Relaxed structures: KLaNb2O6

In KLaNb2O6, every La atom was replaced by Sc, Y, Nd or Bi. Each began in the structure of KLaNb2O6, and the atoms and the lattice relaxed within its symmetry.

KLaNb2O6 (I-42m), relaxed in LDA (GPAW):
{"group": "I-42m", "cell": {"a": 5.583, "c": 7.948}, "sites": [["K", "2a", 0, 0, 0], ["La", "2b", 0, 0, 0.5], ["Nb", "4d", 0, 0.5, 0.25], ["O", "4c", 0, 0.5, 0], ["O", "8i", 0.2229, 0.2229, 0.2551]]}

KLaNb2O6 (I-42m), relaxed in LAK (VASP):
{"group": "I-42m", "cell": {"a": 5.722, "c": 8.155}, "sites": [["K", "2a", 0, 0, 0], ["La", "2b", 0, 0, 0.5], ["Nb", "4d", 0, 0.5, 0.25], ["O", "4c", 0, 0.5, 0], ["O", "8i", 0.2189, 0.2189, 0.2569]]}

KLaNb2O6 (I-42m), relaxed in vdW-DF-C09 (SIESTA):
{"group": "I-42m", "cell": {"a": 5.656, "c": 8.06}, "sites": [["K", "2a", 0, 0, 0], ["La", "2b", 0, 0, 0.5], ["Nb", "4d", 0, 0.5, 0.25], ["O", "4c", 0, 0.5, 0], ["O", "8i", 0.2202, 0.2202, 0.2556]]}

KScNb2O6 (I-42m), unstable to distortion according to a learned potential, relaxed in r2SCAN (VASP):
{"group": "I-42m", "cell": {"a": 5.512, "c": 7.992}, "sites": [["K", "2a", 0, 0, 0], ["Nb", "4d", 0, 0.5, 0.25], ["O", "4c", 0, 0.5, 0], ["O", "8i", 0.1793, 0.1793, 0.2891], ["Sc", "2b", 0, 0, 0.5]]}

KScNb2O6 (I-42m), unstable to distortion according to a learned potential, relaxed in LDA (GPAW):
{"group": "I-42m", "cell": {"a": 5.408, "c": 7.885}, "sites": [["K", "2a", 0, 0, 0], ["Nb", "4d", 0, 0.5, 0.25], ["O", "4c", 0, 0.5, 0], ["O", "8i", 0.1777, 0.1777, 0.2893], ["Sc", "2b", 0, 0, 0.5]]}

KScNb2O6 (I-42m), unstable to distortion according to a learned potential, relaxed in LAK (VASP):
{"group": "I-42m", "cell": {"a": 5.565, "c": 8.043}, "sites": [["K", "2a", 0, 0, 0], ["Nb", "4d", 0, 0.5, 0.25], ["O", "4c", 0, 0.5, 0], ["O", "8i", 0.1787, 0.1787, 0.291], ["Sc", "2b", 0, 0, 0.5]]}

KScNb2O6 (I-42m), unstable to distortion according to a learned potential, relaxed in vdW-DF-C09 (SIESTA):
{"group": "I-42m", "cell": {"a": 5.486, "c": 7.99}, "sites": [["K", "2a", 0, 0, 0], ["Nb", "4d", 0, 0.5, 0.25], ["O", "4c", 0, 0.5, 0], ["O", "8i", 0.1769, 0.1769, 0.2894], ["Sc", "2b", 0, 0, 0.5]]}

KYNb2O6 (I-42m), unstable to distortion according to a learned potential, relaxed in PBEsol (VASP):
{"group": "I-42m", "cell": {"a": 5.547, "c": 8.036}, "sites": [["K", "2a", 0, 0, 0], ["Nb", "4d", 0, 0.5, 0.25], ["O", "4c", 0, 0.5, 0], ["O", "8i", 0.1889, 0.1889, 0.2738], ["Y", "2b", 0, 0, 0.5]]}

KYNb2O6 (I-42m), unstable to distortion according to a learned potential, relaxed in LDA (GPAW):
{"group": "I-42m", "cell": {"a": 5.475, "c": 7.958}, "sites": [["K", "2a", 0, 0, 0], ["Nb", "4d", 0, 0.5, 0.25], ["O", "4c", 0, 0.5, 0], ["O", "8i", 0.188, 0.188, 0.2732], ["Y", "2b", 0, 0, 0.5]]}

KYNb2O6 (I-42m), unstable to distortion according to a learned potential, relaxed in LAK (VASP):
{"group": "I-42m", "cell": {"a": 5.628, "c": 8.135}, "sites": [["K", "2a", 0, 0, 0], ["Nb", "4d", 0, 0.5, 0.25], ["O", "4c", 0, 0.5, 0], ["O", "8i", 0.1883, 0.1883, 0.275], ["Y", "2b", 0, 0, 0.5]]}

KYNb2O6 (I-42m), unstable to distortion according to a learned potential, relaxed in vdW-DF-C09 (SIESTA):
{"group": "I-42m", "cell": {"a": 5.552, "c": 8.068}, "sites": [["K", "2a", 0, 0, 0], ["Nb", "4d", 0, 0.5, 0.25], ["O", "4c", 0, 0.5, 0], ["O", "8i", 0.1874, 0.1874, 0.2732], ["Y", "2b", 0, 0, 0.5]]}

KBiNb2O6 (I-42m), unstable to distortion according to a learned potential, relaxed in r2SCAN (VASP):
{"group": "I-42m", "cell": {"a": 5.657, "c": 8.101}, "sites": [["Bi", "2b", 0, 0, 0.5], ["K", "2a", 0, 0, 0], ["Nb", "4d", 0, 0.5, 0.25], ["O", "4c", 0, 0.5, 0], ["O", "8i", 0.2117, 0.2117, 0.2598]]}

KBiNb2O6 (I-42m), unstable to distortion according to a learned potential, relaxed in LDA (GPAW):
{"group": "I-42m", "cell": {"a": 5.567, "c": 7.981}, "sites": [["Bi", "2b", 0, 0, 0.5], ["K", "2a", 0, 0, 0], ["Nb", "4d", 0, 0.5, 0.25], ["O", "4c", 0, 0.5, 0], ["O", "8i", 0.2107, 0.2107, 0.2593]]}

KBiNb2O6 (I-42m), unstable to distortion according to a learned potential, relaxed in LAK (VASP):
{"group": "I-42m", "cell": {"a": 5.716, "c": 8.173}, "sites": [["Bi", "2b", 0, 0, 0.5], ["K", "2a", 0, 0, 0], ["Nb", "4d", 0, 0.5, 0.25], ["O", "4c", 0, 0.5, 0], ["O", "8i", 0.2135, 0.2135, 0.2589]]}

KBiNb2O6 (I-42m), unstable to distortion according to a learned potential, relaxed in vdW-DF-C09 (SIESTA):
{"group": "I-42m", "cell": {"a": 5.662, "c": 8.084}, "sites": [["Bi", "2b", 0, 0, 0.5], ["K", "2a", 0, 0, 0], ["Nb", "4d", 0, 0.5, 0.25], ["O", "4c", 0, 0.5, 0], ["O", "8i", 0.2189, 0.2189, 0.2564]]}

KYNb2O6 (I-42m), held on the lattice of KLaNb2O6, relaxed in r2SCAN (VASP):
{"group": "I-42m", "cell": {"a": 5.674, "c": 8.076}, "sites": [["K", "2a", 0, 0, 0], ["Nb", "4d", 0, 0.5, 0.25], ["O", "4c", 0, 0.5, 0], ["O", "8i", 0.1921, 0.1921, 0.275], ["Y", "2b", 0, 0, 0.5]]}

KYNb2O6 (I-42m), held on the lattice of KLaNb2O6, relaxed in PBEsol (VASP):
{"group": "I-42m", "cell": {"a": 5.642, "c": 8.037}, "sites": [["K", "2a", 0, 0, 0], ["Nb", "4d", 0, 0.5, 0.25], ["O", "4c", 0, 0.5, 0], ["O", "8i", 0.1919, 0.1919, 0.275], ["Y", "2b", 0, 0, 0.5]]}

KYNb2O6 (I-42m), held on the lattice of KLaNb2O6, relaxed in LDA (GPAW):
{"group": "I-42m", "cell": {"a": 5.583, "c": 7.949}, "sites": [["K", "2a", 0, 0, 0], ["Nb", "4d", 0, 0.5, 0.25], ["O", "4c", 0, 0.5, 0], ["O", "8i", 0.1917, 0.1917, 0.2744], ["Y", "2b", 0, 0, 0.5]]}

KYNb2O6 (I-42m), held on the lattice of KLaNb2O6, relaxed in LAK (VASP):
{"group": "I-42m", "cell": {"a": 5.722, "c": 8.154}, "sites": [["K", "2a", 0, 0, 0], ["Nb", "4d", 0, 0.5, 0.25], ["O", "4c", 0, 0.5, 0], ["O", "8i", 0.1903, 0.1903, 0.2763], ["Y", "2b", 0, 0, 0.5]]}

KYNb2O6 (I-42m), held on the lattice of KLaNb2O6, relaxed in vdW-DF-C09 (SIESTA):
{"group": "I-42m", "cell": {"a": 5.656, "c": 8.06}, "sites": [["K", "2a", 0, 0, 0], ["Nb", "4d", 0, 0.5, 0.25], ["O", "4c", 0, 0.5, 0], ["O", "8i", 0.191, 0.191, 0.2744], ["Y", "2b", 0, 0, 0.5]]}
